Relaxed structures: AuTlSe2

Films of AuTlSe2 with (100) faces were cut to different thicknesses. Each has the bulk's composition, and bare surfaces. The in-plane lattice was held at the bulk's, and all atoms relaxed.

The (100) surface of AuTlSe2 (I-4m2), 9.2 Å film, relaxed in r2SCAN (VASP):
20
Lattice="3.7766 0 0 0 14.526 0 0 0 20.3206" pbc="T T F"
Tl 1.888 8.324 5.547
Se 1.888 11.741 5.905
Se 0 6.001 6.692
Au 0 10.432 6.917
Au 1.888 4.448 7.217
Tl 0 13.613 7.9
Se 1.888 2.159 8.153
Se 0 8.558 8.533
Se 1.888 3.366 10.16
Tl 1.888 6.624 10.16
Au 0 10.531 10.16
Se 1.888 12.344 10.16
Se 0 8.558 11.788
Se 1.888 2.159 12.168
Tl 0 13.613 12.42
Au 1.888 4.448 13.104
Au 0 10.432 13.404
Se 0 6.001 13.628
Se 1.888 11.741 14.416
Tl 1.888 8.324 14.774

The (100) surface of AuTlSe2 (I-4m2), 9.2 Å film, relaxed in PBEsol (VASP):
20
Lattice="3.6603 0 0 0 14.5857 0 0 0 20.3206" pbc="T T F"
Tl 1.83 8.417 5.677
Se 1.83 11.837 6.055
Se 0 6.103 6.814
Au 0 10.461 7.074
Au 1.83 4.486 7.337
Tl 0 13.674 7.942
Se 1.83 2.158 8.122
Se 0 8.506 8.595
Se 1.83 3.35 10.16
Tl 1.83 6.53 10.16
Au 0 10.543 10.16
Se 1.83 12.383 10.16
Se 0 8.506 11.726
Se 1.83 2.158 12.199
Tl 0 13.674 12.378
Au 1.83 4.486 12.983
Au 0 10.461 13.247
Se 0 6.103 13.507
Se 1.83 11.837 14.265
Tl 1.83 8.417 14.644
